Relaxed structures: Y8CoIn3

One point defect at a time was put into Y8CoIn3: Y vacancy (site 4 of 4); Y-on-In antisite; O interstitial. The perfect cell has 24 atoms. Its lattice was held, and the atoms relaxed.

Y8CoIn3 (P63mc), relaxed in r2SCAN:
{"group": "P6_3mc", "cell": {"a": 10.351, "c": 7.091}, "sites": [["Co", "2b", "1/3", "2/3", 0.2122], ["In", "6c", 0.1634, 0.3268, 0.7371], ["Y", "2a", 0, 0, 0.0005], ["Y", "2b", "1/3", "2/3", 0.5948], ["Y", "6c", 0.0739, 0.537, 0.987], ["Y", "6c", 0.1776, 0.3552, 0.2799]]}

Y8CoIn3 (P63mc), relaxed in PBEsol:
{"group": "P6_3mc", "cell": {"a": 10.246, "c": 6.933}, "sites": [["Co", "2b", "1/3", "2/3", 0.2106], ["In", "6c", 0.1633, 0.3266, 0.7391], ["Y", "2a", 0, 0, 0.4994], ["Y", "2b", "1/3", "2/3", 0.5959], ["Y", "6c", 0.0713, 0.5357, 0.9867], ["Y", "6c", 0.1775, 0.355, 0.2788]]}

A neutral Y vacancy (site 4 of 4) in Y8CoIn3 (P63mc), 24-atom cell, relaxed in r2SCAN:
23
Lattice="0 0 -7.0911 5.1755 -8.9643 0 -5.1755 -8.9643 0" pbc="T T T"
Y 0.088 -12.003 -6.277
Co 0.026 -5.991 -5.592
In -0.046 -14.994 -5.506
In 2.611 -10.392 -5.506
In -2.692 -10.398 -5.353
Y -2.44 -7.28 -5.062
Y -0.091 -3.211 -5.062
Y 2.411 -7.368 -4.984
Y -2.156 -13.05 -3.629
Y -0.127 -9.536 -3.629
Y -5.104 -9.006 -3.537
Y -0.051 -5.947 -2.847
Y 0.261 -14.514 -1.903
Co -0.248 -11.809 -1.942
Y 2.349 -10.897 -1.903
In -2.595 -7.559 -1.794
In 2.737 -7.556 -1.834
In 0.073 -2.937 -1.794
Y -2.404 -10.564 -1.399
Y 0.094 -8.368 -0.085
Y -1.948 -4.852 -0.068
Y 2.118 -4.862 -0.085
Y 5.1 -8.921 -0.038

A neutral Y vacancy (site 4 of 4) in Y8CoIn3 (P63mc), 24-atom cell, relaxed in PBEsol:
23
Lattice="0 0 -6.933 5.1229 -8.8732 0 -5.1229 -8.8732 0" pbc="T T T"
Y 0.07 -11.871 -6.126
Co 0.039 -5.938 -5.474
In -0.039 -14.841 -5.392
In 2.587 -10.292 -5.392
In -2.668 -10.29 -5.221
Y 2.394 -7.297 -4.89
Y -2.414 -7.207 -4.944
Y -0.088 -3.179 -4.944
Y -2.15 -12.938 -3.55
Y -0.116 -9.415 -3.55
Y -5.056 -8.912 -3.461
Y -0.037 -5.894 -2.765
Y 0.259 -14.363 -1.872
Co -0.243 -11.69 -1.931
Y 2.322 -10.789 -1.872
In 2.716 -7.483 -1.774
In -2.574 -7.478 -1.727
In 0.066 -2.905 -1.727
Y -2.392 -10.45 -1.388
Y 0.09 -8.306 -0.084
Y -1.95 -4.79 -0.062
Y 2.115 -4.798 -0.084
Y 5.059 -8.836 -0.04

A neutral Y-on-In antisite in Y8CoIn3 (P63mc), 24-atom cell, relaxed in r2SCAN:
24
Lattice="0 0 -7.0911 5.1755 -8.9643 0 -5.1755 -8.9643 0" pbc="T T T"
Y 5.092 -8.916 -7.089
Y -0.01 -11.946 -6.48
Co -0.026 -5.961 -5.564
In 0.009 -15.005 -5.426
Y -2.598 -10.453 -5.384
In 2.648 -10.434 -5.426
Y -2.39 -7.361 -5.084
Y 2.416 -7.371 -5.104
Y 0.004 -3.214 -5.084
Y 1.986 -13.099 -3.671
Y -2.053 -13.249 -3.643
Y 0.097 -9.526 -3.643
Y 5.113 -8.928 -3.551
Y -0.03 -5.959 -2.833
Co 0.031 -11.97 -2.123
In 2.612 -7.484 -1.873
In -2.651 -7.542 -1.792
In 0.031 -2.897 -1.792
Y -2.358 -10.591 -1.675
Y 0.006 -14.74 -1.577
Y 2.417 -10.564 -1.577
Y 0.01 -8.325 -0.054
Y -2.044 -4.796 -0.062
Y 2.039 -4.811 -0.054

A neutral Y-on-In antisite in Y8CoIn3 (P63mc), 24-atom cell, relaxed in PBEsol:
24
Lattice="0 0 -6.933 5.1229 -8.8732 0 -5.1229 -8.8732 0" pbc="T T T"
Y 0.004 -11.833 -6.328
Co -0.026 -5.9 -5.458
In 0.002 -14.852 -5.289
In 2.618 -10.322 -5.289
Y -2.582 -10.34 -5.235
Y -2.374 -7.268 -4.989
Y 2.395 -7.298 -4.996
Y -0.016 -3.183 -4.989
Y -2.063 -13.11 -3.562
Y 2 -12.986 -3.588
Y 0.076 -9.405 -3.562
Y 5.064 -8.839 -3.471
Y -0.029 -5.899 -2.763
Co 0.032 -11.85 -2.096
In -2.625 -7.47 -1.755
In 2.585 -7.408 -1.808
In 0.034 -2.864 -1.755
Y 0.002 -14.594 -1.558
Y -2.305 -10.5 -1.596
Y 2.394 -10.451 -1.558
Y 0.01 -8.257 -0.053
Y 2.033 -4.753 -0.053
Y -2.049 -4.732 -0.08
Y 5.067 -8.841 -0.003

A neutral O interstitial in Y8CoIn3 (P63mc), 24-atom cell, relaxed in r2SCAN:
25
Lattice="0 0 -7.0911 5.1755 -8.9643 0 -5.1755 -8.9643 0" pbc="T T T"
Y -5.128 -8.997 -7.059
Y 0.103 -12.045 -6.507
Co 0.022 -6.006 -5.581
In 0.057 -15.033 -5.42
In -2.263 -10.593 -5.396
In 2.599 -10.446 -5.44
O -4.404 -9.886 -5.253
Y 2.439 -7.379 -5.151
Y -2.348 -7.42 -5.082
Y 0.122 -3.078 -5.087
Y 2.078 -13.127 -3.66
Y -1.933 -13.229 -3.625
Y 0.134 -9.602 -3.613
Y -0.045 -17.839 -3.538
Y 0.028 -5.957 -2.891
Co 0.099 -12.001 -2.07
In -2.582 -7.547 -1.862
In 2.649 -7.489 -1.864
In 0.093 -2.913 -1.862
Y -2.281 -10.612 -1.638
Y 2.499 -10.574 -1.552
Y 0.077 -14.779 -1.547
Y 0.037 -8.33 -0.098
Y -1.925 -4.832 -0.069
Y 2.059 -4.82 -0.09

A neutral O interstitial in Y8CoIn3 (P63mc), 24-atom cell, relaxed in PBEsol:
25
Lattice="0 0 -6.933 5.1229 -8.8732 0 -5.1229 -8.8732 0" pbc="T T T"
Y -5.072 -8.903 -6.929
Y 0.108 -11.922 -6.349
Co 0.028 -5.956 -5.467
In 0.059 -14.879 -5.29
In -2.246 -10.478 -5.256
In 2.582 -10.341 -5.306
O -4.406 -9.817 -5.141
Y -2.322 -7.33 -4.978
Y 2.421 -7.307 -5.042
Y 0.116 -3.073 -4.979
Y 2.08 -13.004 -3.584
Y -0.034 -17.641 -3.453
Y -1.94 -13.105 -3.548
Y 0.127 -9.471 -3.532
Y 0.028 -5.901 -2.81
Co 0.094 -11.871 -2.047
In -2.557 -7.468 -1.795
In 2.628 -7.414 -1.803
In 0.093 -2.881 -1.805
Y -2.256 -10.502 -1.604
Y 0.075 -14.618 -1.526
Y 2.476 -10.463 -1.536
Y 0.042 -8.278 -0.091
Y -1.928 -4.768 -0.079
Y 2.066 -4.762 -0.088
